Relaxed structures: Mo2Re2S3Te5

Hydrostatic pressure was applied to Mo2Re2S3Te5. The atoms and the lattice relaxed at each pressure.

Mo2Re2S3Te5 (P3m1), spin-polarized, unstable to distortion according to a learned potential, relaxed in r2SCAN+rVV10:
{"group": "P3m1", "cell": {"a": 3.426, "c": 26.654}, "sites": [["Mo", "1b", "1/3", "2/3", 0.1273], ["Mo", "1c", "2/3", "1/3", 0.8821], ["Re", "1b", "1/3", "2/3", 0.6133], ["Re", "1c", "2/3", "1/3", 0.3719], ["S", "1b", "1/3", "2/3", 0.3198], ["S", "1b", "1/3", "2/3", 0.4241], ["S", "1c", "2/3", "1/3", 0.0731], ["Te", "1b", "1/3", "2/3", 0.8133], ["Te", "1b", "1/3", "2/3", 0.9513], ["Te", "1c", "2/3", "1/3", 0.1972], ["Te", "1c", "2/3", "1/3", 0.5454], ["Te", "1c", "2/3", "1/3", 0.6812]]}

Mo2Re2S3Te5 (P3m1), at 0.5 GPa, spin-polarized, relaxed in r2SCAN+rVV10:
{"group": "P3m1", "cell": {"a": 3.418, "c": 26.432}, "sites": [["Mo", "1b", "1/3", "2/3", 0.1273], ["Mo", "1c", "2/3", "1/3", 0.8821], ["Re", "1b", "1/3", "2/3", 0.6133], ["Re", "1c", "2/3", "1/3", 0.3718], ["S", "1b", "1/3", "2/3", 0.3192], ["S", "1b", "1/3", "2/3", 0.4245], ["S", "1c", "2/3", "1/3", 0.0726], ["Te", "1b", "1/3", "2/3", 0.8127], ["Te", "1b", "1/3", "2/3", 0.9519], ["Te", "1c", "2/3", "1/3", 0.1979], ["Te", "1c", "2/3", "1/3", 0.5447], ["Te", "1c", "2/3", "1/3", 0.6819]]}

Mo2Re2S3Te5 (P3m1), at 0.5 GPa, spin-polarized, relaxed in rVV10:
{"group": "P3m1", "cell": {"a": 3.459, "c": 26.578}, "sites": [["Mo", "1b", "1/3", "2/3", 0.1272], ["Mo", "1c", "2/3", "1/3", 0.8826], ["Re", "1b", "1/3", "2/3", 0.6131], ["Re", "1c", "2/3", "1/3", 0.3715], ["S", "1b", "1/3", "2/3", 0.3183], ["S", "1b", "1/3", "2/3", 0.425], ["S", "1c", "2/3", "1/3", 0.0721], ["Te", "1b", "1/3", "2/3", 0.8121], ["Te", "1b", "1/3", "2/3", 0.9533], ["Te", "1c", "2/3", "1/3", 0.1988], ["Te", "1c", "2/3", "1/3", 0.5426], ["Te", "1c", "2/3", "1/3", 0.6833]]}

Mo2Re2S3Te5 (P3m1), at 1 GPa, spin-polarized, relaxed in r2SCAN+rVV10:
{"group": "P3m1", "cell": {"a": 3.406, "c": 26.266}, "sites": [["Mo", "1b", "1/3", "2/3", 0.1274], ["Mo", "1c", "2/3", "1/3", 0.8822], ["Re", "1b", "1/3", "2/3", 0.6132], ["Re", "1c", "2/3", "1/3", 0.3718], ["S", "1b", "1/3", "2/3", 0.3185], ["S", "1b", "1/3", "2/3", 0.4252], ["S", "1c", "2/3", "1/3", 0.0722], ["Te", "1b", "1/3", "2/3", 0.8122], ["Te", "1b", "1/3", "2/3", 0.9526], ["Te", "1c", "2/3", "1/3", 0.1985], ["Te", "1c", "2/3", "1/3", 0.5438], ["Te", "1c", "2/3", "1/3", 0.6825]]}

Mo2Re2S3Te5 (P3m1), at 1 GPa, spin-polarized, relaxed in rVV10:
{"group": "P3m1", "cell": {"a": 3.451, "c": 26.415}, "sites": [["Mo", "1b", "1/3", "2/3", 0.1273], ["Mo", "1c", "2/3", "1/3", 0.8826], ["Re", "1b", "1/3", "2/3", 0.6131], ["Re", "1c", "2/3", "1/3", 0.3714], ["S", "1b", "1/3", "2/3", 0.3179], ["S", "1b", "1/3", "2/3", 0.4253], ["S", "1c", "2/3", "1/3", 0.0718], ["Te", "1b", "1/3", "2/3", 0.8116], ["Te", "1b", "1/3", "2/3", 0.9538], ["Te", "1c", "2/3", "1/3", 0.1993], ["Te", "1c", "2/3", "1/3", 0.5421], ["Te", "1c", "2/3", "1/3", 0.6839]]}

Mo2Re2S3Te5 (P3m1), at 1.5 GPa, spin-polarized, relaxed in r2SCAN+rVV10:
{"group": "P3m1", "cell": {"a": 3.398, "c": 26.118}, "sites": [["Mo", "1b", "1/3", "2/3", 0.1274], ["Mo", "1c", "2/3", "1/3", 0.8823], ["Re", "1b", "1/3", "2/3", 0.6132], ["Re", "1c", "2/3", "1/3", 0.3717], ["S", "1b", "1/3", "2/3", 0.318], ["S", "1b", "1/3", "2/3", 0.4256], ["S", "1c", "2/3", "1/3", 0.0719], ["Te", "1b", "1/3", "2/3", 0.8118], ["Te", "1b", "1/3", "2/3", 0.9531], ["Te", "1c", "2/3", "1/3", 0.1989], ["Te", "1c", "2/3", "1/3", 0.5431], ["Te", "1c", "2/3", "1/3", 0.683]]}

Mo2Re2S3Te5 (P3m1), at 1.5 GPa, spin-polarized, relaxed in rVV10:
{"group": "P3m1", "cell": {"a": 3.444, "c": 26.279}, "sites": [["Mo", "1b", "1/3", "2/3", 0.1272], ["Mo", "1c", "2/3", "1/3", 0.8826], ["Re", "1b", "1/3", "2/3", 0.6131], ["Re", "1c", "2/3", "1/3", 0.3714], ["S", "1b", "1/3", "2/3", 0.3175], ["S", "1b", "1/3", "2/3", 0.4256], ["S", "1c", "2/3", "1/3", 0.0714], ["Te", "1b", "1/3", "2/3", 0.8113], ["Te", "1b", "1/3", "2/3", 0.9543], ["Te", "1c", "2/3", "1/3", 0.1997], ["Te", "1c", "2/3", "1/3", 0.5416], ["Te", "1c", "2/3", "1/3", 0.6843]]}

Mo2Re2S3Te5 (P3m1), at 2 GPa, spin-polarized, relaxed in r2SCAN+rVV10:
{"group": "P3m1", "cell": {"a": 3.388, "c": 25.999}, "sites": [["Mo", "1b", "1/3", "2/3", 0.1274], ["Mo", "1c", "2/3", "1/3", 0.8823], ["Re", "1b", "1/3", "2/3", 0.6132], ["Re", "1c", "2/3", "1/3", 0.3716], ["S", "1b", "1/3", "2/3", 0.3176], ["S", "1b", "1/3", "2/3", 0.4259], ["S", "1c", "2/3", "1/3", 0.0716], ["Te", "1b", "1/3", "2/3", 0.8114], ["Te", "1b", "1/3", "2/3", 0.9535], ["Te", "1c", "2/3", "1/3", 0.1994], ["Te", "1c", "2/3", "1/3", 0.5425], ["Te", "1c", "2/3", "1/3", 0.6836]]}

Mo2Re2S3Te5 (P3m1), at 2 GPa, spin-polarized, relaxed in rVV10:
{"group": "P3m1", "cell": {"a": 3.437, "c": 26.154}, "sites": [["Mo", "1b", "1/3", "2/3", 0.1272], ["Mo", "1c", "2/3", "1/3", 0.8827], ["Re", "1b", "1/3", "2/3", 0.6131], ["Re", "1c", "2/3", "1/3", 0.3713], ["S", "1b", "1/3", "2/3", 0.3171], ["S", "1b", "1/3", "2/3", 0.4258], ["S", "1c", "2/3", "1/3", 0.0712], ["Te", "1b", "1/3", "2/3", 0.8109], ["Te", "1b", "1/3", "2/3", 0.9547], ["Te", "1c", "2/3", "1/3", 0.2001], ["Te", "1c", "2/3", "1/3", 0.5411], ["Te", "1c", "2/3", "1/3", 0.6847]]}
